Relaxed structures: Pd8CuSi2

Films of Pd8CuSi2 with (001) faces were cut to different thicknesses. Each has the bulk's composition, and bare surfaces. Indices refer to the conventional cell of the ordered crystal (Immm). The in-plane lattice was held at the bulk's, and all atoms relaxed.

Pd8CuSi2 (Immm), relaxed in PBEsol (VASP):
{"group": "Immm", "cell": {"a": 3.948, "b": 6.849, "c": 11.426}, "sites": [["Cu", "2b", 0, 0.5, 0.5], ["Pd", "4g", 0, 0.3097, 0], ["Pd", "4i", 0, 0, 0.143], ["Pd", "8l", 0, 0.219, 0.3378], ["Si", "4j", 0, 0.5, 0.1924]]}

The (001) surface of Pd8CuSi2 (Immm), 5.7 Å film, relaxed in r2SCAN (VASP):
11
Lattice="6.9034 0 0 0 3.9611 0 0 0 17.3968" pbc="T T F"
Pd 1.404 0 6.795
Pd 5.499 0 6.795
Si 0 1.981 6.824
Pd 3.452 1.981 6.794
Cu 3.452 0 8.698
Pd 1.488 1.981 8.698
Pd 5.415 1.981 8.698
Pd 1.404 0 10.602
Pd 5.499 0 10.602
Si 0 1.981 10.572
Pd 3.452 1.981 10.603

The (001) surface of Pd8CuSi2 (Immm), 5.7 Å film, relaxed in PBEsol (VASP):
11
Lattice="6.8486 0 0 0 3.948 0 0 0 17.3968" pbc="T T F"
Pd 1.405 0 6.829
Pd 5.444 0 6.829
Si 0 1.974 6.826
Pd 3.424 1.974 6.814
Cu 3.424 0 8.698
Pd 1.484 1.974 8.698
Pd 5.365 1.974 8.698
Pd 1.405 0 10.568
Pd 5.444 0 10.568
Si 0 1.974 10.571
Pd 3.424 1.974 10.583

The (001) surface of Pd8CuSi2 (Immm), 11.4 Å film, relaxed in r2SCAN (VASP):
22
Lattice="6.9034 0 0 0 3.9611 0 0 0 23.11" pbc="T T F"
Si 0 1.981 6.735
Pd 1.397 0 6.752
Pd 5.506 0 6.752
Pd 3.452 1.981 6.87
Cu 3.452 0 8.551
Pd 1.358 1.981 8.681
Pd 5.545 1.981 8.681
Pd 3.452 1.981 10.32
Pd 1.518 0 10.55
Pd 5.385 0 10.55
Si 0 1.981 10.881
Si 3.452 0 12.229
Pd 1.934 1.981 12.56
Pd 4.97 1.981 12.56
Pd 0 0 12.79
Pd 2.093 0 14.429
Pd 4.81 0 14.429
Cu 0 1.981 14.559
Pd 0 0 16.24
Si 3.452 0 16.375
Pd 2.055 1.981 16.358
Pd 4.849 1.981 16.358

The (001) surface of Pd8CuSi2 (Immm), 11.4 Å film, relaxed in PBEsol (VASP):
22
Lattice="6.8486 0 0 0 3.948 0 0 0 23.11" pbc="T T F"
Pd 1.396 0 6.817
Pd 5.452 0 6.817
Si 0 1.974 6.762
Pd 3.424 1.974 6.927
Cu 3.424 0 8.593
Pd 1.351 1.974 8.712
Pd 5.498 1.974 8.712
Pd 3.424 1.974 10.343
Pd 1.513 0 10.552
Pd 5.335 0 10.552
Si 0 1.974 10.885
Si 3.424 0 12.225
Pd 1.911 1.974 12.558
Pd 4.937 1.974 12.558
Pd 0 0 12.767
Pd 2.073 0 14.398
Pd 4.775 0 14.398
Cu 0 1.974 14.517
Pd 0 0 16.183
Si 3.424 0 16.348
Pd 2.028 1.974 16.293
Pd 4.82 1.974 16.293

The (001) surface of Pd8CuSi2 (Immm), 17.1 Å film, relaxed in r2SCAN (VASP):
33
Lattice="6.9034 0 0 0 3.9611 0 0 0 28.8232" pbc="T T F"
Pd 1.395 0 6.714
Pd 5.508 0 6.714
Si 0 1.981 6.696
Pd 3.452 1.981 6.847
Cu 3.452 0 8.517
Pd 1.358 1.981 8.647
Pd 5.545 1.981 8.647
Pd 3.452 1.981 10.288
Pd 1.52 0 10.512
Pd 5.383 0 10.512
Si 0 1.981 10.835
Si 3.452 0 12.208
Pd 1.938 1.981 12.527
Pd 4.966 1.981 12.527
Pd 0 0 12.756
Pd 2.14 0 14.412
Pd 4.764 0 14.412
Cu 0 1.981 14.412
Pd 0 0 16.067
Pd 1.938 1.981 16.296
Pd 4.966 1.981 16.296
Si 3.452 0 16.615
Si 0 1.981 17.988
Pd 1.52 0 18.311
Pd 5.383 0 18.311
Pd 3.452 1.981 18.535
Pd 1.358 1.981 20.177
Pd 5.545 1.981 20.177
Cu 3.452 0 20.306
Pd 3.452 1.981 21.977
Pd 1.395 0 22.109
Pd 5.508 0 22.109
Si 0 1.981 22.127

The (001) surface of Pd8CuSi2 (Immm), 17.1 Å film, relaxed in PBEsol (VASP):
33
Lattice="6.8486 0 0 0 3.948 0 0 0 28.8232" pbc="T T F"
Pd 1.394 0 6.805
Pd 5.454 0 6.805
Si 0 1.974 6.751
Pd 3.424 1.974 6.924
Cu 3.424 0 8.582
Pd 1.352 1.974 8.705
Pd 5.497 1.974 8.705
Pd 3.424 1.974 10.339
Pd 1.513 0 10.545
Pd 5.335 0 10.545
Si 0 1.974 10.878
Si 3.424 0 12.222
Pd 1.917 1.974 12.556
Pd 4.932 1.974 12.556
Pd 0 0 12.768
Pd 2.12 0 14.412
Pd 4.729 0 14.412
Cu 0 1.974 14.412
Pd 0 0 16.055
Pd 1.917 1.974 16.267
Pd 4.932 1.974 16.267
Si 3.424 0 16.601
Si 0 1.974 17.945
Pd 1.513 0 18.278
Pd 5.335 0 18.278
Pd 3.424 1.974 18.484
Pd 1.352 1.974 20.118
Pd 5.497 1.974 20.118
Cu 3.424 0 20.241
Pd 3.424 1.974 21.9
Pd 1.394 0 22.018
Pd 5.454 0 22.018
Si 0 1.974 22.072
